Relaxed structures: MgZnIn4O8

In MgZnIn4O8, every In atom was replaced by Al, Sc or Ga. Each began in the structure of MgZnIn4O8, and the atoms and the lattice relaxed within its symmetry.

MgZnAl4O8 (F-43m), relaxed in r2SCAN (VASP):
{"group": "F-43m", "cell": {"a": 8.079}, "sites": [["Al", "16e", 0.1244, 0.1244, 0.6244], ["Mg", "4c", 0.25, 0.25, 0.25], ["O", "16e", 0.1114, 0.1114, 0.3886], ["O", "16e", 0.1392, 0.1392, 0.8608], ["Zn", "4a", 0, 0, 0]]}

MgZnSc4O8 (F-43m), relaxed in r2SCAN (VASP):
{"group": "F-43m", "cell": {"a": 8.756}, "sites": [["Mg", "4c", 0.25, 0.25, 0.25], ["O", "16e", 0.1163, 0.1163, 0.3837], ["O", "16e", 0.1335, 0.1335, 0.8665], ["Sc", "16e", 0.1246, 0.1246, 0.6246], ["Zn", "4a", 0, 0, 0]]}

MgZnSc4O8 (F-43m), held on the lattice of MgZnIn4O8, relaxed in r2SCAN (VASP):
{"group": "F-43m", "cell": {"a": 8.948}, "sites": [["Mg", "4c", 0.25, 0.25, 0.25], ["O", "16e", 0.115, 0.115, 0.385], ["O", "16e", 0.1347, 0.1347, 0.8653], ["Sc", "16e", 0.1245, 0.1245, 0.6245], ["Zn", "4a", 0, 0, 0]]}
